Relaxed structures: InSn3

Films of InSn3 with (11-20) faces were cut to different thicknesses. Each has the bulk's composition, and bare surfaces. The in-plane lattice was held at the bulk's, and all atoms relaxed.

InSn3 (P-6m2), relaxed in PBEsol (Quantum ESPRESSO):
{"group": "P-6m2", "cell": {"a": 3.28, "c": 11.223}, "sites": [["In", "1a", 0, 0, 0], ["Sn", "1b", 0, 0, 0.5], ["Sn", "2h", "1/3", "2/3", 0.2491]]}

The (11-20) surface of InSn3 (P-6m2), 4.9 Å film, relaxed in PBEsol (Quantum ESPRESSO):
12
Lattice="11.2229 0 0 0 5.6811 0 0 0 16.2954" pbc="T T F"
Sn 2.647 0.65 6.649
Sn 8.576 0.65 6.649
In 0 2.265 6.575
Sn 5.611 4.098 6.596
Sn 5.611 1.186 8.148
Sn 3.009 3.408 8.148
Sn 8.214 3.408 8.148
In 0 5.08 8.148
Sn 2.647 0.65 9.646
Sn 8.576 0.65 9.646
In 0 2.265 9.72
Sn 5.611 4.098 9.7

The (11-20) surface of InSn3 (P-6m2), 6.6 Å film, relaxed in PBEsol (Quantum ESPRESSO):
16
Lattice="11.2229 0 0 0 5.6811 0 0 0 17.9431" pbc="T T F"
In 0 2.274 6.58
Sn 2.87 0.616 6.822
Sn 8.352 0.616 6.822
Sn 5.611 4.031 6.783
In 0 5.156 8.031
Sn 5.611 1.181 8.106
Sn 2.747 3.478 8.079
Sn 8.476 3.478 8.079
Sn 5.611 4.022 9.837
Sn 2.747 0.637 9.864
Sn 8.476 0.637 9.864
In 0 2.316 9.912
Sn 2.87 3.457 11.121
Sn 8.352 3.457 11.121
Sn 5.611 1.19 11.16
In 0 5.114 11.363

The (11-20) surface of InSn3 (P-6m2), 8.2 Å film, relaxed in PBEsol (Quantum ESPRESSO):
20
Lattice="11.2229 0 0 0 5.6811 0 0 0 19.5908" pbc="T T F"
In 0 2.56 6.625
Sn 2.958 0.999 6.705
Sn 8.265 0.999 6.705
Sn 5.611 2.964 6.684
In 0 5.535 8.133
Sn 5.611 0.175 8.176
Sn 2.819 3.759 8.163
Sn 8.403 3.759 8.163
Sn 2.638 0.937 9.795
Sn 8.585 0.937 9.795
In 0 2.859 9.795
Sn 5.611 3.005 9.795
Sn 5.611 0.175 11.414
Sn 2.819 3.759 11.428
Sn 8.403 3.759 11.428
In 0 5.535 11.458
Sn 2.958 0.999 12.886
Sn 8.265 0.999 12.886
Sn 5.611 2.964 12.907
In 0 2.56 12.966

The (11-20) surface of InSn3 (P-6m2), 9.9 Å film, relaxed in PBEsol (Quantum ESPRESSO):
24
Lattice="11.2229 0 0 0 5.6811 0 0 0 21.2384" pbc="T T F"
In 0 3.001 6.663
Sn 5.611 2.452 6.799
Sn 2.725 1.093 6.851
Sn 8.498 1.093 6.851
Sn 2.814 3.916 8.011
Sn 8.409 3.916 8.011
In 0 0.112 8.145
Sn 5.611 5.337 8.073
In 0 2.928 9.847
Sn 5.611 2.561 9.945
Sn 2.782 0.998 10.004
Sn 8.441 0.998 10.004
Sn 2.782 3.838 11.235
Sn 8.441 3.838 11.235
Sn 5.611 5.402 11.294
In 0 0.088 11.392
In 0 2.953 13.094
Sn 2.814 1.076 13.227
Sn 8.409 1.076 13.227
Sn 5.611 2.497 13.165
Sn 2.725 3.933 14.387
Sn 8.498 3.933 14.387
Sn 5.611 5.293 14.44
In 0 0.16 14.576
